Monoclinic HfZr2S2Se2Te2 from first principles

HfZr2S2Se2Te2 was built from Hf3S2Se2Te2 (C2/m; itself made from HfSe2 by substitution) by replacing 66.7% of the Hf by Zr in an ordered pattern.

r2SCAN+D3(BJ): meta-GGA DFT (our DFT code), gave the structure
HSE06+D3(BJ): hybrid DFT (our DFT code), relaxed for itself
rVV10: plane-wave DFT (our DFT code), relaxed for itself

Computing times, on virtual CPUs of a shared AMD EPYC server
Method | k-points | One run
r2SCAN+D3(BJ) (our DFT code) | 9×9×4 | 4.1 min on 1 CPU
rVV10 (our DFT code) | 9×9×4 | 2.7 min on 1 CPU
SCAN+rVV10 (VASP) | 9×9×4 | not given
HSE06+D3(BJ) (our DFT code) | 9×9×4 | 88 s on 12 CPUs
One run is the wall time to compute the 9-atom cell from scratch, at fixed geometry with those k-points, plus any analysis of its bands, orbitals and charges, which differs between methods.

The formation energy's elemental references include the S8 molecule. HSE06+D3(BJ) (our DFT code): In tests on layered crystals, this functional made a layer's own lattice about 1% too small, and put the layers about 3% too close. HSE06+D3(BJ) tends to make a metal's bands too wide and its moments too large, so a GGA is often nearer to measurement. The density of states is a broadened average over interpolated bands, and can be 20% or more from the value at the Fermi level itself.

The crystal is monoclinic (Cm). Its primitive cell in extended XYZ format, in Å:
9
Lattice="0 -3.7784 0 -7.4519 1.8892 -0.1241 2.7013 0 -8.5562" pbc="T T T"
S -3.32 0 -3.163
S -1.405 -1.889 -5.482
Se 0.276 0 -2.703
Se -5.049 -1.889 -5.991
Te -2.585 0 -8.556
Te -2.159 -1.889 -0.133
Zr 0 0 -0.008
Zr -3.158 0 -5.692
Hf -1.602 -1.889 -2.993

Property | Method and value
Formation energy (eV/atom) | r2SCAN+D3(BJ) gives −1.480, HSE06+D3(BJ) gives −1.458, rVV10 gives −1.257
Volume per atom (Å³) | r2SCAN+D3(BJ) gives 26.91, HSE06+D3(BJ) gives 24.83, rVV10 gives 27.41
Bulk modulus (GPa) | rVV10 gives 30
Density of states within 0.4 eV of E_F (states/eV per atom) | r2SCAN+D3(BJ) gives 0.16, HSE06+D3(BJ) gives 0.13, rVV10 gives 0.23

It has no band gap in r2SCAN+D3(BJ), and the states at the Fermi level are mainly Zr d and Te p. It has none in HSE06+D3(BJ) either.

At 0 K, r2SCAN+D3(BJ) finds no imaginary vibration at the zone centre. Its r2SCAN+D3(BJ) energy of mixing from Hf3S2Se2Te2 and Zr3S2Se2Te2 in the C2/m structure is −4 meV/atom.